Computed properties of La2NiZrO6 (P4/mmm)

La2NiZrO6 was built from La2MnHfO6 (P4/mmm; itself made from LaTiO3 by substitution) by replacing Mn by Ni, then replacing Hf by Zr.

The geometry is from PBEsol (Quantum ESPRESSO, 45 Ry cutoff) under symmetry constraints. Values from the machine-learned potential SevenNet-l3i5 follow a separate relaxation.

Computing times, on virtual CPUs of a shared server
Method | k-points | One run
PBEsol (Quantum ESPRESSO) | 8×8×4 | 4 min on 8 CPUs
SevenNet-l3i5 | n/a | 1.2 s on 1 CPU
One run is the wall time to compute the 10-atom cell from scratch, at fixed geometry with those k-points, plus any analysis of its bands, orbitals and charges, which differs between methods.

A machine-learned potential finds that this structure, once disturbed, distorts and gains at least 160 meV per atom. The density of states is a broadened average over interpolated bands, and can be 20% or more from the value at the Fermi level itself. PBEsol often misses the gap of magnetic compounds like this one. The spins were started parallel, and another order may lie lower.

The crystal is tetragonal (P4/mmm). Its primitive cell in POSCAR format:
La2NiZrO6
1.0
4.0061 0 0
0 4.0061 0
0 0 7.918
O Ni La Zr
6 1 2 1
Direct
0.5 0.5 0.7591
0 0.5 0
0.5 0 0
0.5 0.5 0.2409
0 0.5 0.5
0.5 0 0.5
0.5 0.5 0
0 0 0.7874
0 0 0.2126
0.5 0.5 0.5

At 0 K, SevenNet-l3i5 finds it unstable, with imaginary vibration at the zone centre (down to 164i cm⁻¹).

Property | PBEsol | SevenNet-l3i5
Formation energy (eV/atom) | −2.827 | n/a
Spin moment per atom (μB) | 0.05 | n/a
Volume per atom (Å³) | 12.71 | 13.41
Density of states at E_F (states/eV per atom) | 0.18 | n/a

It has no band gap in PBEsol.